Relaxed structures: TaNbV2Cr2

In TaNbV2Cr2, every V atom was replaced by Mn, Co or Mo. Each began in the structure of TaNbV2Cr2, and the atoms and the lattice relaxed within its symmetry.

TaNbV2Cr2 (Imm2), relaxed in r2SCAN (VASP):
{"group": "Imm2", "cell": {"a": 4.902, "b": 5.028, "c": 6.981}, "sites": [["Cr", "4c", 0.2498, 0.5, 0.375], ["Nb", "2b", 0, 0.5, 0.7488], ["Ta", "2a", 0, 0, 0.5013], ["V", "4d", 0, 0.25, 0.125]]}

TaNbV2Cr2 (Imm2), relaxed in PBEsol (VASP):
{"group": "Imm2", "cell": {"a": 4.886, "b": 4.973, "c": 6.941}, "sites": [["Cr", "4c", 0.2499, 0.5, 0.625], ["Nb", "2b", 0, 0.5, 0.2512], ["Ta", "2a", 0, 0, 0.4987], ["V", "4d", 0, 0.2499, 0.875]]}

TaNbMn2Cr2 (Imm2), spin-polarized, relaxed in PBEsol (VASP):
{"group": "Imm2", "cell": {"a": 4.746, "b": 4.901, "c": 6.759}, "sites": [["Cr", "4c", 0.2499, 0, 0.875], ["Mn", "4d", 0, 0.2504, 0.1253], ["Nb", "2b", 0, 0.5, 0.749], ["Ta", "2a", 0, 0, 0.5005]]}

TaNbCr2Co2 (Imm2), relaxed in PBEsol (VASP):
{"group": "Imm2", "cell": {"a": 4.639, "b": 4.864, "c": 6.793}, "sites": [["Co", "4d", 0, 0.2507, 0.1257], ["Cr", "4c", 0.2497, 0.5, 0.3752], ["Nb", "2b", 0, 0.5, 0.7463], ["Ta", "2a", 0, 0, 0.5019]]}

TaNbCr2Mo2 (Imm2), relaxed in PBEsol (VASP):
{"group": "Imm2", "cell": {"a": 4.99, "b": 5.131, "c": 7.078}, "sites": [["Cr", "4c", 0.25, 0.5, 0.625], ["Mo", "4d", 0, 0.2499, 0.875], ["Nb", "2b", 0, 0.5, 0.2531], ["Ta", "2a", 0, 0, 0.4968]]}

TaNbMn2Cr2 (Imm2), held on the lattice of TaNbV2Cr2, spin-polarized, relaxed in r2SCAN (VASP) (doubtful):
{"group": "Imm2", "cell": {"a": 4.902, "b": 5.027, "c": 6.981}, "sites": [["Cr", "4c", 0.2497, 0.5, 0.6248], ["Mn", "4d", 0, 0.2503, 0.8745], ["Nb", "2b", 0, 0.5, 0.2542], ["Ta", "2a", 0, 0, 0.4972]]}

TaNbMn2Cr2 (Imm2), held on the lattice of TaNbV2Cr2, spin-polarized, relaxed in PBEsol (VASP):
{"group": "Imm2", "cell": {"a": 4.886, "b": 4.973, "c": 6.941}, "sites": [["Cr", "4c", 0.2499, 0.5, 0.3749], ["Mn", "4d", 0, 0.2504, 0.1254], ["Nb", "2b", 0, 0.5, 0.7478], ["Ta", "2a", 0, 0, 0.5016]]}
